Relaxed structures: SrTiO3

A uniaxial stress strained SrTiO3 along [111]. Positive strain is tensile. The atoms and the rest of the lattice relaxed, so that the only stress is the imposed one.

SrTiO3 (Pm-3m), -3% uniaxial strain along [111], relaxed in PBE (VASP):
{"group": "R-3m", "cell": {"a": 5.614, "c": 6.622}, "sites": [["O", "9d", 0, 0.5, 0.5], ["Sr", "3b", 0, 0, 0.5], ["Ti", "3a", 0, 0, 0]]}

SrTiO3 (Pm-3m), -1.5% uniaxial strain along [111], relaxed in PBE (VASP):
{"group": "R-3m", "cell": {"a": 5.594, "c": 6.724}, "sites": [["O", "9d", 0, 0.5, 0.5], ["Sr", "3b", 0, 0, 0.5], ["Ti", "3a", 0, 0, 0]]}

SrTiO3 (Pm-3m), +1.5% uniaxial strain along [111], relaxed in PBE (VASP):
{"group": "R-3m", "cell": {"a": 5.555, "c": 6.929}, "sites": [["O", "9d", 0, 0.5, 0.5], ["Sr", "3b", 0, 0, 0.5], ["Ti", "3a", 0, 0, 0]]}

SrTiO3 (Pm-3m), +3% uniaxial strain along [111], relaxed in PBE (VASP):
{"group": "R-3m", "cell": {"a": 5.536, "c": 7.031}, "sites": [["O", "9d", 0, 0.5, 0.5], ["Sr", "3b", 0, 0, 0.5], ["Ti", "3a", 0, 0, 0]]}

SrTiO3 (Pm-3m), +3% uniaxial strain along [111], other dimensions held, relaxed in PBE (VASP):
{"group": "R-3m", "cell": {"a": 5.574, "c": 7.031}, "sites": [["O", "9d", 0, 0.5, 0.5], ["Sr", "3b", 0, 0, 0.5], ["Ti", "3a", 0, 0, 0]]}
